Crystal record: Sc4In3N7 (I4/mmm)

Sc4In3N7 was derived from Sc4In3N7 (I4mm; itself made from ScN by substitution) by rearranging the Sc and In atoms into a pattern of space group I4/mmm.

Method
Structure relaxed by HSE06 in the program VASP. Relaxed separately: r2SCAN (VASP) and the machine-learned potential PET-OMat-S+D3(BJ).

Computing times, on virtual CPUs of a shared Intel Xeon server
Method | k-points | One run
HSE06 (VASP) | 4×4×4 | 45 min on 16 CPUs
r2SCAN (VASP) | 8×8×8 | 3.4 min on 4 CPUs
MN15-L (VASP) | 8×8×8 | 21 min on 6 CPUs
TPSS (VASP) | 8×8×8 | 40 min on 2 CPUs
PET-OMat-S+D3(BJ) | n/a | under 1 s on 1 CPU
One run is the wall time to compute the 14-atom cell from scratch, at fixed geometry with those k-points, plus any analysis of its bands, orbitals and charges, which differs between methods. Semilocal runs correct the energies, forces and stresses of HSE06 (VASP) for a coarse k-mesh, and a single run's time leaves them out.

The HSE06 k-mesh is coarse, which can put its gap about 0.1 eV off.

Structure
{"space_group": "I4/mmm (No. 139)", "abc_angstrom": [3.22, 3.22, 32.12], "angles": [90, 90, 90], "sites": [["N", "4e", 0, 0, 0.2163], ["N", "4e", 0, 0, 0.3566], ["N", "4e", 0, 0, 0.0718], ["N", "2b", 0, 0, 0.5], ["Sc", "4e", 0, 0, 0.2851], ["Sc", "4e", 0, 0, 0.4282], ["In", "4e", 0, 0, 0.1438], ["In", "2a", 0, 0, 0]]}

Properties
Property | Method and value
Band gap (eV) | HSE06 gives 1.43, r2SCAN gives 0.80
Formation energy (eV/atom) | HSE06 gives −1.072, r2SCAN gives −1.197, PET-OMat-S+D3(BJ) gives −1.116
Volume per atom (Å³) | HSE06 gives 11.90, r2SCAN gives 12.03, PET-OMat-S+D3(BJ) gives 11.90
Bulk modulus (GPa) | PET-OMat-S+D3(BJ) gives 186

In HSE06 the gap is indirect; the valence edge is mainly N p; the conduction edge is mainly Sc d. PBEsol in the program VASP disagrees on the band gap, giving 0.31 eV. Local-orbital vdW-DF-C09 in the program SIESTA disagrees on the band gap, giving 0.38 eV.

Stability
At 0 K, PET-OMat-S+D3(BJ) finds no imaginary vibration in a supercell of 56 atoms. In HSE06 another ordering, of space group I4/mmm, lies 28 meV/atom lower.